Computed properties of HfZrVN3 (P-6m2)

This crystal was built from HfZrMoN3 (P-6m2; itself made from HfN by substitution) by replacing Mo by V.

r2SCAN: meta-GGA DFT, gave the structure
PBEsol: plane-wave DFT, relaxed for itself

Computing times, on virtual CPUs of a shared Intel Xeon server
Method | k-points | One run
r2SCAN | 11×11×2 | 2.1 min on 1 CPU
PBEsol | 11×11×2 | 86 s on 1 CPU
r2SCAN+SOC | 11×11×2 | 3.7 min on 1 CPU
HSE06 | 10×10×2 | 80 s on 4 CPUs
HISS | 10×10×2 | 87 s on 4 CPUs
PBEsol+DMFT (w2dynamics) | 14×14×2 | not given
One run is the wall time to compute the 12-atom cell from scratch, at fixed geometry with those k-points, plus any analysis of its bands, orbitals and charges, which differs between methods. DMFT's k-points and times are for primitive cells, which can have fewer atoms, and one run covers its bands and all the iterations of its loop.

The resistivity is only the part that phonons cause in a perfect, ordered crystal, by the Boltzmann equation with harmonic phonons and no thermal expansion. In tests, half of 74 compounds measured 1.1 to 2 times r2SCAN's value, or 1.2 to 2.1 times PBEsol's, in part from their defects. A quarter measured more, carbides often several times as much, and a few about a third less than was computed. Spin-orbit coupling is left out, and can matter with Hf: in tests with Ta, W, Re, Ir and Pt, leaving it out put the resistivity 4 to 36% low. With a mean free path under about 3 nm a real metal's resistivity begins to saturate. That is left out, and may be why PBEsol puts titanium's and vanadium's about 25% high. Vanadium's is 60% high in r2SCAN, which makes its coupling too strong. The mean over directions is the inverse of the mean conductivity, and is near a polycrystal's value.

{"space_group": "P-6m2 (No. 187)", "abc_angstrom": [3.041, 3.041, 16.125], "angles": [90, 90, 120], "sites": [["N", "2g", 0, 0, 0.259], ["N", "2g", 0, 0, 0.0875], ["N", "2g", 0, 0, 0.4112], ["Zr", "1e", 0.6667, 0.3333, 0], ["Zr", "1d", 0.3333, 0.6667, 0.5], ["V", "2i", 0.6667, 0.3333, 0.3362], ["Hf", "2h", 0.3333, 0.6667, 0.1721]]}

Property | Method and value
Formation energy (eV/atom) | r2SCAN gives −1.504, PBEsol gives −1.511
Volume per atom (Å³) | r2SCAN gives 10.76, PBEsol gives 10.54
Resistivity from phonons at 300 K (mean over directions), in μΩ cm | PBEsol gives 78.5
Bulk modulus (GPa) | PBEsol gives 280

It has no band gap in r2SCAN, and the states at the Fermi level are mainly V d, Hf d and Zr d. It has none in HSE06 or HISS either. Dynamical mean-field theory (PBEsol+DMFT in w2dynamics; U = 5.8 eV and J = 0.64 eV on V d; a static U of 6 eV on N p) describes the paramagnet at 600 K. Such results depend on U and J, and some true Mott insulators stay metals. The paramagnet is a Fermi liquid. It has a mass enhancement of 1.2 and no large unscreened d moment.

At 0 K, r2SCAN finds no imaginary vibration in a supercell of 600 atoms.